Relaxed structures: InGa3N4

Shear strain was applied to InGa3N4 between [1-100] and [11-20]. The strain is the decrease of the right angle between them, in hundredths of a radian. Indices refer to the conventional cell of the ordered crystal (R3m). Only the atoms relaxed in the strained cells.

InGa3N4 (R3m), relaxed in r2SCAN+D4:
{"group": "R3m", "cell": {"a": 3.252, "c": 32.143}, "sites": [["Ga", "3a", 0, 0, 0.0039], ["Ga", "3a", 0, 0, 0.4967], ["Ga", "3a", 0, 0, 0.7503], ["In", "3a", 0, 0, 0.2505], ["N", "3a", 0, 0, 0.0642], ["N", "3a", 0, 0, 0.3178], ["N", "3a", 0, 0, 0.5561], ["N", "3a", 0, 0, 0.8106]]}

InGa3N4 (R3m), relaxed in PBEsol0:
{"group": "R3m", "cell": {"a": 3.236, "c": 31.948}, "sites": [["Ga", "3a", 0, 0, 0.2497], ["Ga", "3a", 0, 0, 0.5032], ["Ga", "3a", 0, 0, 0.9963], ["In", "3a", 0, 0, 0.7495], ["N", "3a", 0, 0, 0.1894], ["N", "3a", 0, 0, 0.4436], ["N", "3a", 0, 0, 0.6824], ["N", "3a", 0, 0, 0.9359]]}

InGa3N4 (R3m), +0.75% shear strain between [1-100] and [11-20], relaxed in HSE06:
8
Lattice="-2.8313 -1.6417 0 2.8191 -1.6205 0 0.9478 1.6347 10.7289" pbc="T T T"
Ga 0 0.001 0.119
N 0 0.003 2.063
Ga 0.936 -1.628 2.692
N 0.936 -1.627 4.635
Ga -0.948 -1.637 5.262
N 1.883 0.007 7.182
In 0 -0.007 8.059
N 0 0.005 10.221

InGa3N4 (R3m), +0.75% shear strain between [1-100] and [11-20], relaxed in PBEsol:
8
Lattice="-2.8305 -1.6413 0 2.8183 -1.6201 0 0.9476 1.6342 10.7365" pbc="T T T"
Ga 0 0.001 0.12
N 0 0.003 2.066
Ga 0.935 -1.628 2.693
N 0.935 -1.626 4.637
Ga -0.948 -1.637 5.262
N 1.883 0.007 7.18
In 0 -0.007 8.07
N 0 0.005 10.234

InGa3N4 (R3m), +0.75% shear strain between [1-100] and [11-20], relaxed in r2SCAN:
8
Lattice="-2.8322 -1.6422 0 2.82 -1.621 0 0.9481 1.6352 10.7457" pbc="T T T"
Ga 0 0.002 0.124
N 0 0.003 2.068
Ga 0.936 -1.629 2.696
N 0.936 -1.627 4.639
Ga -0.948 -1.638 5.266
N 1.884 0.007 7.183
In 0 -0.007 8.074
N 0 0.005 10.245

InGa3N4 (R3m), +0.75% shear strain between [1-100] and [11-20], relaxed in r2SCAN+D4:
8
Lattice="-2.8226 -1.6367 0 2.8105 -1.6156 0 0.9449 1.6297 10.7142" pbc="T T T"
Ga 0 0.002 0.124
N 0 0.003 2.062
Ga 0.933 -1.623 2.688
N 0.933 -1.622 4.625
Ga -0.945 -1.632 5.25
N 1.878 0.007 7.161
In 0 -0.007 8.052
N 0 0.005 10.216

InGa3N4 (R3m), +1.5% shear strain between [1-100] and [11-20], relaxed in HSE06:
8
Lattice="-2.8374 -1.6523 0 2.813 -1.6099 0 0.954 1.6382 10.7289" pbc="T T T"
Ga 0 0.003 0.119
N 0 0.005 2.063
Ga 0.93 -1.625 2.692
N 0.929 -1.622 4.635
Ga -0.954 -1.643 5.262
N 1.883 0.014 7.183
In 0 -0.013 8.059
N 0 0.009 10.221

InGa3N4 (R3m), +1.5% shear strain between [1-100] and [11-20], relaxed in PBEsol:
8
Lattice="-2.8366 -1.6518 0 2.8122 -1.6095 0 0.9537 1.6377 10.7365" pbc="T T T"
Ga 0 0.003 0.12
N 0 0.006 2.066
Ga 0.929 -1.625 2.693
N 0.929 -1.622 4.637
Ga -0.954 -1.643 5.262
N 1.883 0.014 7.18
In 0 -0.014 8.07
N 0 0.01 10.234

InGa3N4 (R3m), +1.5% shear strain between [1-100] and [11-20], relaxed in r2SCAN:
8
Lattice="-2.8383 -1.6528 0 2.8138 -1.6104 0 0.9543 1.6387 10.7457" pbc="T T T"
Ga 0 0.003 0.124
N 0 0.005 2.068
Ga 0.93 -1.626 2.696
N 0.93 -1.623 4.639
Ga -0.954 -1.644 5.266
N 1.884 0.014 7.183
In 0 -0.014 8.074
N 0 0.01 10.245

InGa3N4 (R3m), +1.5% shear strain between [1-100] and [11-20], relaxed in r2SCAN+D4:
8
Lattice="-2.8287 -1.6473 0 2.8044 -1.605 0 0.951 1.6332 10.7142" pbc="T T T"
Ga 0 0.004 0.124
N 0 0.006 2.062
Ga 0.927 -1.62 2.688
N 0.927 -1.617 4.625
Ga -0.951 -1.638 5.25
N 1.878 0.013 7.161
In 0 -0.014 8.052
N 0 0.011 10.216

InGa3N4 (R3m), +2.25% shear strain between [1-100] and [11-20], relaxed in HSE06:
8
Lattice="-2.8435 -1.6629 0 2.8068 -1.5993 0 0.9601 1.6417 10.7289" pbc="T T T"
Ga 0 0.004 0.119
N 0 0.008 2.063
Ga 0.923 -1.622 2.692
N 0.923 -1.618 4.635
Ga -0.96 -1.649 5.262
N 1.883 0.021 7.183
In 0 -0.02 8.059
N 0 0.014 10.221

InGa3N4 (R3m), +2.25% shear strain between [1-100] and [11-20], relaxed in PBEsol:
8
Lattice="-2.8427 -1.6624 0 2.806 -1.5989 0 0.9598 1.6413 10.7365" pbc="T T T"
Ga 0 0.004 0.12
N 0 0.008 2.066
Ga 0.923 -1.622 2.693
N 0.923 -1.617 4.637
Ga -0.96 -1.649 5.263
N 1.883 0.021 7.181
In 0 -0.021 8.07
N 0 0.015 10.234

InGa3N4 (R3m), +2.25% shear strain between [1-100] and [11-20], relaxed in r2SCAN:
8
Lattice="-2.8444 -1.6634 0 2.8077 -1.5998 0 0.9604 1.6422 10.7457" pbc="T T T"
Ga 0 0.005 0.124
N 0 0.008 2.068
Ga 0.924 -1.623 2.696
N 0.924 -1.618 4.639
Ga -0.96 -1.65 5.266
N 1.884 0.021 7.183
In 0 -0.021 8.074
N 0 0.015 10.245

InGa3N4 (R3m), +2.25% shear strain between [1-100] and [11-20], relaxed in r2SCAN+D4:
8
Lattice="-2.8348 -1.6578 0 2.7983 -1.5944 0 0.9571 1.6367 10.7142" pbc="T T T"
Ga 0 0.005 0.124
N 0 0.009 2.062
Ga 0.921 -1.617 2.688
N 0.921 -1.613 4.625
Ga -0.957 -1.645 5.25
N 1.878 0.02 7.161
In 0 -0.022 8.052
N 0 0.016 10.216

InGa3N4 (R3m), +2.25% shear strain between [1-100] and [11-20], relaxed in PBEsol0:
8
Lattice="-2.8207 -1.6496 0 2.7843 -1.5865 0 0.9524 1.6285 10.6496" pbc="T T T"
Ga 0 0.004 0.119
N 0 0.008 2.048
Ga 0.916 -1.61 2.672
N 0.916 -1.605 4.6
Ga -0.952 -1.636 5.222
N 1.868 0.021 7.128
In 0 -0.021 8.002
N 0 0.015 10.146
